Relaxed structures: Sr2AuCu3As4

In Sr2AuCu3As4, one As atom in 16 (site 1 of 3) was replaced by Al or P. All runs used one cell of 40 atoms, in which the atoms and the lattice relaxed.

Sr2AuCu3As4 (P-4m2), relaxed in r2SCAN:
{"group": "P-4m2", "cell": {"a": 4.375, "c": 10.156}, "sites": [["As", "1c", 0.5, 0.5, 0.5], ["As", "1d", 0, 0, 0.5], ["As", "2g", 0, 0.5, 0.8579], ["Au", "1b", 0.5, 0.5, 0], ["Cu", "1a", 0, 0, 0], ["Cu", "2g", 0, 0.5, 0.6188], ["Sr", "2g", 0, 0.5, 0.2519]]}

Sr2AuCu3As4 (P-4m2), relaxed in PBEsol:
{"group": "P-4m2", "cell": {"a": 4.327, "c": 10.091}, "sites": [["As", "1c", 0.5, 0.5, 0.5], ["As", "1d", 0, 0, 0.5], ["As", "2g", 0, 0.5, 0.8583], ["Au", "1b", 0.5, 0.5, 0], ["Cu", "1a", 0, 0, 0], ["Cu", "2g", 0, 0.5, 0.6205], ["Sr", "2g", 0, 0.5, 0.2518]]}

Al substituting for As (site 1 of 3) in Sr2AuCu3As4 (P-4m2), 1 in 16, relaxed in r2SCAN:
{"group": "I-4m2", "cell": {"a": 8.7, "c": 20.523}, "sites": [["Al", "2c", 0, 0.5, 0.25], ["As", "2d", 0, 0.5, 0.75], ["As", "4e", 0, 0, 0.2472], ["As", "8h", 0.2356, 0.2644, 0.25], ["As", "8i", 0, 0.2496, 0.573], ["As", "8i", 0, 0.2509, 0.0696], ["Au", "2a", 0, 0, 0], ["Au", "2b", 0, 0, 0.5], ["Au", "4f", 0, 0.5, 0.5029], ["Cu", "8g", 0.2491, 0.2491, 0], ["Cu", "8i", 0, 0.2483, 0.6933], ["Cu", "8i", 0, 0.2524, 0.1859], ["Sr", "8i", 0, 0.2459, 0.3772], ["Sr", "8i", 0, 0.2525, 0.8724]]}

Al substituting for As (site 1 of 3) in Sr2AuCu3As4 (P-4m2), 1 in 16, relaxed in PBEsol:
{"group": "I-4m2", "cell": {"a": 8.61, "c": 20.353}, "sites": [["Al", "2c", 0, 0.5, 0.25], ["As", "2d", 0, 0.5, 0.75], ["As", "4e", 0, 0, 0.2476], ["As", "8h", 0.2392, 0.2608, 0.25], ["As", "8i", 0, 0.2497, 0.5724], ["As", "8i", 0, 0.2508, 0.0697], ["Au", "2a", 0, 0, 0], ["Au", "2b", 0, 0, 0.5], ["Au", "4f", 0, 0.5, 0.502], ["Cu", "8g", 0.2498, 0.2498, 0.5], ["Cu", "8i", 0, 0.2484, 0.6918], ["Cu", "8i", 0, 0.2512, 0.1861], ["Sr", "8i", 0, 0.2464, 0.3765], ["Sr", "8i", 0, 0.2522, 0.8729]]}

P substituting for As (site 1 of 3) in Sr2AuCu3As4 (P-4m2), 1 in 16, relaxed in r2SCAN:
{"group": "I-4m2", "cell": {"a": 8.741, "c": 20.25}, "sites": [["As", "2d", 0, 0.5, 0.75], ["As", "4e", 0, 0, 0.2493], ["As", "8h", 0.2494, 0.2506, 0.75], ["As", "8i", 0, 0.2499, 0.5711], ["As", "8i", 0, 0.2507, 0.0716], ["Au", "2a", 0, 0, 0], ["Au", "2b", 0, 0, 0.5], ["Au", "4f", 0, 0.5, 0.5001], ["Cu", "8g", 0.2498, 0.2498, 0], ["Cu", "8i", 0, 0.2496, 0.6907], ["Cu", "8i", 0, 0.2605, 0.1927], ["P", "2c", 0, 0.5, 0.25], ["Sr", "8i", 0, 0.2488, 0.8737], ["Sr", "8i", 0, 0.2508, 0.3733]]}

P substituting for As (site 1 of 3) in Sr2AuCu3As4 (P-4m2), 1 in 16, relaxed in PBEsol:
{"group": "I-4m2", "cell": {"a": 8.645, "c": 20.106}, "sites": [["As", "2d", 0, 0.5, 0.75], ["As", "4e", 0, 0, 0.2492], ["As", "8h", 0.2496, 0.2504, 0.75], ["As", "8i", 0, 0.2499, 0.5709], ["As", "8i", 0, 0.2506, 0.0714], ["Au", "2a", 0, 0, 0], ["Au", "2b", 0, 0, 0.5], ["Au", "4f", 0, 0.5, 0.5001], ["Cu", "8g", 0.2497, 0.2497, 0], ["Cu", "8i", 0, 0.2495, 0.6899], ["Cu", "8i", 0, 0.2603, 0.1918], ["P", "2c", 0, 0.5, 0.25], ["Sr", "8i", 0, 0.2489, 0.8736], ["Sr", "8i", 0, 0.2508, 0.3732]]}
